Hexagonal AgBPb from first principles

This crystal was modelled from AuBSi (P63/mmc; itself made from LiBC by substitution) by replacing Au by Ag, then replacing Si by Pb.

Method
Structure relaxed by PBEsol in the program VASP. Relaxed separately: the machine-learned potential PET-OMAD-S.

Computing times, on virtual CPUs of a shared server
Method | k-points | One run
PBEsol (VASP) | 13×13×5 | not given
rSCAN (GPAW) | 13×13×5 | 1.9 min on 8 CPUs
PET-OMAD-S | n/a | under 1 s on 1 CPU
One run is the wall time to compute the 6-atom cell from scratch, at fixed geometry with those k-points, plus any analysis of its bands, orbitals and charges, which differs between methods.

A machine-learned potential finds that this structure, once disturbed, distorts and gains at least 402 meV per atom. The density of states is a broadened average over interpolated bands, and can be 20% or more from the value at the Fermi level itself.

Structure
The crystal is hexagonal (P63/mmc). Its primitive cell in JSON:
{"lattice_angstrom": [[3.979, 0.0, 0.0], [-1.9895, 3.446, 0.0], [0.0, 0.0, 8.2454]], "species": ["B", "B", "Pb", "Pb", "Ag", "Ag"], "fractional": [[0.3333, 0.6667, 0.25], [0.6667, 0.3333, 0.75], [0.3333, 0.6667, 0.75], [0.6667, 0.3333, 0.25], [0.0, 0.0, 0.0], [0.0, 0.0, 0.5]]}

Stability
At 0 K, local-orbital LDA in the program SIESTA finds it unstable, with imaginary vibration at the zone centre (down to 227i cm⁻¹). In PBEsol it is unstable against its elements.

Properties
Formation energy (eV/atom): PBEsol gives 1.111, PET-OMAD-S gives 1.145
Volume per atom (Å³): PBEsol gives 18.84, PET-OMAD-S gives 19.18
Density of states at E_F (states/eV per atom): PBEsol gives 0.22
Highest phonon at Γ (cm⁻¹): PET-OMAD-S gives 493

It has no band gap in PBEsol.